Cubic PtAgCu2 from first principles

The starting structure is a calculated one from the Alexandria database (agm002667346).

Method
We optimised the atoms and lattice with plane-wave r2SCAN in our DFT code, keeping the symmetry. For comparison we relaxed it with the hybrid HSE06 (our DFT code), the machine-learned potential PET-OMat-S and MS1 (VASP).

Computing times, on virtual CPUs of a shared AMD EPYC server
Method | k-points | One run
r2SCAN (our DFT code) | 10×10×10 | 22 s on 1 CPU
r2SCAN (VASP) | 10×10×10 | not given
r2SCAN (our DFT code, second run) | 10×10×10 | 14 s on 1 CPU
MS1 (VASP) | 10×10×10 | not given
HSE06 (our DFT code) | 8×8×8 | 20 s on 4 CPUs
PET-OMat-S | n/a | under 1 s on 1 CPU
One run is the wall time to compute the 4-atom cell from scratch, at fixed geometry with those k-points, plus any analysis of its bands, orbitals and charges, which differs between methods.

The Fermi velocity is from interpolated bands, which at times puts it 10 to 20% too low. HSE06 tends to make a metal's bands too wide and its moments too large, so a GGA is often nearer to measurement. MS1 is a meta-GGA “made simple”, with one fitted parameter. The density of states is a broadened average over interpolated bands, and can be 20% or more from the value at the Fermi level itself.

Properties
Property | r2SCAN | HSE06 | PET-OMat-S | MS1
Formation energy (eV/atom) | −0.057 | −0.094 | −0.045 | −0.029
Volume per atom (Å³) | 13.79 | 14.06 | 14.19 | 13.49
Density of states at E_F (states/eV per atom) | 0.28 | 0.21 | n/a | 0.29
Highest phonon at Γ (cm⁻¹) | 202 | 199 | 194 | n/a
Mean Fermi velocity (10⁵ m/s) | 8.4 | 10.2 | n/a | 8.5

It has no band gap in r2SCAN. It has none in HSE06 either.

Stability
At 0 K, r2SCAN finds no imaginary vibration at the zone centre, though PBEsol in our DFT code finds almost no stiffness against one strain.

Structure
The crystal is cubic (Fm-3m). Its primitive cell in POSCAR format:
PtAgCu2
1.0
0 3.0215 3.0215
3.0215 0 3.0215
3.0215 3.0215 0
Cu Ag Pt
2 1 1
Direct
0.25 0.25 0.25
0.75 0.75 0.75
0.5 0.5 0.5
0 0 0